Relaxed structures: WSeTe

In WSeTe, one W atom in 8 (next to 6 Te) was replaced by Nb or Bi. All runs used one cell of 24 atoms, in which the atoms and the lattice relaxed.

WSeTe (P-6m2), relaxed in r2SCAN+rVV10 (our DFT code):
{"group": "P-6m2", "cell": {"a": 3.412, "c": 13.705}, "sites": [["Se", "2g", 0, 0, 0.3812], ["Te", "2h", "1/3", "2/3", 0.135], ["W", "1a", 0, 0, 0], ["W", "1d", "1/3", "2/3", 0.5]]}

WSeTe (P-6m2), relaxed in optB88-vdW (CP2K):
{"group": "P-6m2", "cell": {"a": 3.475, "c": 13.894}, "sites": [["Se", "2g", 0, 0, 0.3819], ["Te", "2h", "1/3", "2/3", 0.1348], ["W", "1a", 0, 0, 0], ["W", "1d", "1/3", "2/3", 0.5]]}

Nb substituting for W (next to 6 Te) in WSeTe (P-6m2), 1 in 8, relaxed in r2SCAN+D3(BJ) (our DFT code):
{"group": "P-6m2", "cell": {"a": 6.843, "c": 13.694}, "sites": [["Nb", "1a", 0, 0, 0], ["Se", "2g", 0, 0, 0.3817], ["Se", "6n", 0.5001, 0.0003, 0.3814], ["Te", "2i", "2/3", "1/3", 0.1254], ["Te", "6n", 0.1676, 0.3351, 0.14], ["W", "1f", "2/3", "1/3", 0.5], ["W", "3j", 0.0256, 0.5128, 0], ["W", "3k", 0.1669, 0.3337, 0.5]]}

Nb substituting for W (next to 6 Te) in WSeTe (P-6m2), 1 in 8, relaxed in PBE+D3(BJ) (our DFT code):
{"group": "P-6m2", "cell": {"a": 6.788, "c": 13.345}, "sites": [["Nb", "1a", 0, 0, 0], ["Se", "2g", 0, 0, 0.3772], ["Se", "6n", 0.5002, 0.0004, 0.3767], ["Te", "2i", "2/3", "1/3", 0.1311], ["Te", "6n", 0.1673, 0.3347, 0.1452], ["W", "1f", "2/3", "1/3", 0.5], ["W", "3j", 0.0235, 0.5117, 0], ["W", "3k", 0.167, 0.3339, 0.5]]}

Nb substituting for W (next to 6 Te) in WSeTe (P-6m2), 1 in 8, relaxed in optB88-vdW (CP2K):
{"group": "P-6m2", "cell": {"a": 6.966, "c": 13.96}, "sites": [["Nb", "1a", 0, 0, 0], ["Se", "2g", 0, 0, 0.3828], ["Se", "6n", 0.5001, 0.0003, 0.3825], ["Te", "2i", "2/3", "1/3", 0.1243], ["Te", "6n", 0.1673, 0.3345, 0.1394], ["W", "1f", "2/3", "1/3", 0.5], ["W", "3j", 0.027, 0.5135, 0], ["W", "3k", 0.1669, 0.3338, 0.5]]}

Bi substituting for W (next to 6 Te) in WSeTe (P-6m2), 1 in 8, relaxed in r2SCAN+D3(BJ) (our DFT code):
{"group": "Amm2", "cell": {"a": 14.402, "b": 6.914, "c": 11.712}, "sites": [["Bi", "2a", 0, 0, 0.0327], ["Se", "4c", 0.3873, 0, 0.003], ["Se", "4c", 0.3879, 0, 0.502], ["Se", "8f", 0.3869, 0.2499, 0.7532], ["Te", "4c", 0.1078, 0, 0.3248], ["Te", "4c", 0.1331, 0, 0.8333], ["Te", "8f", 0.1633, 0.2158, 0.5877], ["W", "2a", 0, 0, 0.528], ["W", "2b", 0.5, 0, 0.3347], ["W", "2b", 0.5, 0, 0.8355], ["W", "4d", 0, 0.2082, 0.7137], ["W", "4e", 0.5, 0.2499, 0.086]]}

Bi substituting for W (next to 6 Te) in WSeTe (P-6m2), 1 in 8, relaxed in PBE+D3(BJ) (our DFT code):
{"group": "Amm2", "cell": {"a": 14.067, "b": 6.834, "c": 11.647}, "sites": [["Bi", "2a", 0, 0, 0.0265], ["Se", "4c", 0.3832, 0, 0.0023], ["Se", "4c", 0.3838, 0, 0.5012], ["Se", "8f", 0.3825, 0.25, 0.7528], ["Te", "4c", 0.1124, 0, 0.3279], ["Te", "4c", 0.1424, 0, 0.831], ["Te", "8f", 0.1672, 0.222, 0.5886], ["W", "2a", 0, 0, 0.529], ["W", "2b", 0.5, 0, 0.3341], ["W", "2b", 0.5, 0, 0.8348], ["W", "4d", 0, 0.2115, 0.7169], ["W", "4e", 0.5, 0.2499, 0.5857]]}

Bi substituting for W (next to 6 Te) in WSeTe (P-6m2), 1 in 8, relaxed in r2SCAN+rVV10 (our DFT code):
{"group": "Amm2", "cell": {"a": 14.475, "b": 6.921, "c": 11.723}, "sites": [["Bi", "2b", 0.5, 0, 0.9705], ["Se", "4c", 0.1116, 0, 0.5012], ["Se", "4c", 0.1122, 0, 0.0003], ["Se", "8f", 0.1125, 0.2498, 0.25], ["Te", "4c", 0.3678, 0, 0.17], ["Te", "4c", 0.3928, 0, 0.6787], ["Te", "8f", 0.3373, 0.2158, 0.4158], ["W", "2a", 0, 0, 0.1677], ["W", "2a", 0, 0, 0.6685], ["W", "2b", 0.5, 0, 0.4754], ["W", "4d", 0, 0.25, 0.9173], ["W", "4e", 0.5, 0.2081, 0.29]]}

Bi substituting for W (next to 6 Te) in WSeTe (P-6m2), 1 in 8, relaxed in optB88-vdW (CP2K):
{"group": "Amm2", "cell": {"a": 14.719, "b": 7.032, "c": 11.911}, "sites": [["Bi", "2b", 0.5, 0, 0.972], ["Se", "4c", 0.1109, 0, 0.5014], ["Se", "4c", 0.1114, 0, 0.0005], ["Se", "8f", 0.1118, 0.2499, 0.2502], ["Te", "4c", 0.3656, 0, 0.1706], ["Te", "4c", 0.3928, 0, 0.6777], ["Te", "8f", 0.336, 0.2189, 0.4151], ["W", "2a", 0, 0, 0.1681], ["W", "2a", 0, 0, 0.6687], ["W", "2b", 0.5, 0, 0.4732], ["W", "4d", 0, 0.25, 0.4174], ["W", "4e", 0.5, 0.2058, 0.291]]}
